Relaxed structures: Rh3Mg2In

Superlattices of Rh3Mg2In and Pt3Mg2In were built with (110) interfaces. Each has n planes of Rh and then n of Pt, and n was varied. Each stands free: its atoms and lattice relaxed, so the two kinds of layer share one in-plane lattice. The two pure crystals are given unstrained, in the same structure.

Rh3Mg2In (P4/mmm), relaxed in r2SCAN+D3(BJ)-ATM:
{"group": "P4/mmm", "cell": {"a": 3.128, "c": 9.314}, "sites": [["In", "1d", 0.5, 0.5, 0.5], ["Mg", "2h", 0.5, 0.5, 0.1619], ["Rh", "1a", 0, 0, 0], ["Rh", "2g", 0, 0, 0.3284]]}

Rh3Mg2In (P4/mmm), relaxed in HSE12:
{"group": "P4/mmm", "cell": {"a": 3.127, "c": 9.295}, "sites": [["In", "1d", 0.5, 0.5, 0.5], ["Mg", "2h", 0.5, 0.5, 0.1618], ["Rh", "1a", 0, 0, 0], ["Rh", "2g", 0, 0, 0.3288]]}

Rh3Mg2In (P4/mmm), relaxed in HSE06:
{"group": "P4/mmm", "cell": {"a": 3.133, "c": 9.314}, "sites": [["In", "1d", 0.5, 0.5, 0.5], ["Mg", "2h", 0.5, 0.5, 0.1617], ["Rh", "1a", 0, 0, 0], ["Rh", "2g", 0, 0, 0.3288]]}

Pt3Rh3Mg4In2 (P4/mmm), 1 + 1 superlattice, relaxed in PBEsol:
{"group": "P4/mmm", "cell": {"a": 4.37, "c": 9.776}, "sites": [["In", "2e", 0, 0.5, 0.5], ["Mg", "4i", 0, 0.5, 0.1595], ["Pt", "1a", 0, 0, 0], ["Pt", "2g", 0, 0, 0.3224], ["Rh", "1c", 0.5, 0.5, 0], ["Rh", "2h", 0.5, 0.5, 0.3313]]}

Pt3Rh3Mg4In2 (P4/mmm), 1 + 1 superlattice, relaxed in r2SCAN+D3(BJ)-ATM:
{"group": "P4/mmm", "cell": {"a": 4.38, "c": 9.736}, "sites": [["In", "2e", 0, 0.5, 0.5], ["Mg", "4i", 0, 0.5, 0.1592], ["Pt", "1a", 0, 0, 0], ["Pt", "2g", 0, 0, 0.3213], ["Rh", "1c", 0.5, 0.5, 0], ["Rh", "2h", 0.5, 0.5, 0.3304]]}

Pt3Rh3Mg4In2 (P4/mmm), 1 + 1 superlattice, relaxed in HSE12:
{"group": "P4/mmm", "cell": {"a": 4.403, "c": 9.644}, "sites": [["In", "2e", 0, 0.5, 0.5], ["Mg", "4i", 0, 0.5, 0.1593], ["Pt", "1a", 0, 0, 0], ["Pt", "2g", 0, 0, 0.3226], ["Rh", "1c", 0.5, 0.5, 0], ["Rh", "2h", 0.5, 0.5, 0.3311]]}

Pt3Rh3Mg4In2 (P4/mmm), 1 + 1 superlattice, relaxed in HSE06:
{"group": "P4/mmm", "cell": {"a": 4.406, "c": 9.678}, "sites": [["In", "2e", 0, 0.5, 0.5], ["Mg", "4i", 0, 0.5, 0.1593], ["Pt", "1a", 0, 0, 0], ["Pt", "2g", 0, 0, 0.3224], ["Rh", "1c", 0.5, 0.5, 0], ["Rh", "2h", 0.5, 0.5, 0.3311]]}

Pt3Rh3Mg4In2 (Pmma), 2 + 2 superlattice, relaxed in PBEsol:
{"group": "Pmma", "cell": {"a": 4.392, "b": 9.668, "c": 8.788}, "sites": [["In", "2f", 0.25, 0.5, 0.378], ["In", "2f", 0.25, 0.5, 0.8737], ["Mg", "4k", 0.25, 0.1583, 0.8709], ["Mg", "4k", 0.25, 0.1608, 0.3803], ["Pt", "2e", 0.25, 0, 0.126], ["Pt", "4k", 0.25, 0.3218, 0.1231], ["Rh", "2e", 0.25, 0, 0.6258], ["Rh", "4k", 0.25, 0.3312, 0.6289]]}

Pt3Rh3Mg4In2 (Pmma), 2 + 2 superlattice, relaxed in HSE06:
{"group": "Pmma", "cell": {"a": 4.413, "b": 9.645, "c": 8.829}, "sites": [["In", "2f", 0.25, 0.5, 0.3788], ["In", "2f", 0.25, 0.5, 0.8731], ["Mg", "4k", 0.25, 0.158, 0.8702], ["Mg", "4k", 0.25, 0.1602, 0.3813], ["Pt", "2e", 0.25, 0, 0.1257], ["Pt", "4k", 0.25, 0.322, 0.123], ["Rh", "2e", 0.25, 0, 0.6264], ["Rh", "4k", 0.25, 0.3309, 0.6293]]}

Pt3Mg2In (P4/mmm), relaxed in PBEsol:
{"group": "P4/mmm", "cell": {"a": 3.315, "c": 8.812}, "sites": [["In", "1d", 0.5, 0.5, 0.5], ["Mg", "2h", 0.5, 0.5, 0.1625], ["Pt", "1a", 0, 0, 0], ["Pt", "2g", 0, 0, 0.3287]]}

Pt3Mg2In (P4/mmm), relaxed in r2SCAN+D3(BJ)-ATM:
{"group": "P4/mmm", "cell": {"a": 3.311, "c": 8.846}, "sites": [["In", "1d", 0.5, 0.5, 0.5], ["Mg", "2h", 0.5, 0.5, 0.1622], ["Pt", "1a", 0, 0, 0], ["Pt", "2g", 0, 0, 0.3278]]}

Pt3Mg2In (P4/mmm), relaxed in HSE12:
{"group": "P4/mmm", "cell": {"a": 3.316, "c": 8.881}, "sites": [["In", "1d", 0.5, 0.5, 0.5], ["Mg", "2h", 0.5, 0.5, 0.162], ["Pt", "1a", 0, 0, 0], ["Pt", "2g", 0, 0, 0.3296]]}

Pt3Mg2In (P4/mmm), relaxed in HSE06:
{"group": "P4/mmm", "cell": {"a": 3.321, "c": 8.885}, "sites": [["In", "1d", 0.5, 0.5, 0.5], ["Mg", "2h", 0.5, 0.5, 0.162], ["Pt", "1a", 0, 0, 0], ["Pt", "2g", 0, 0, 0.3293]]}
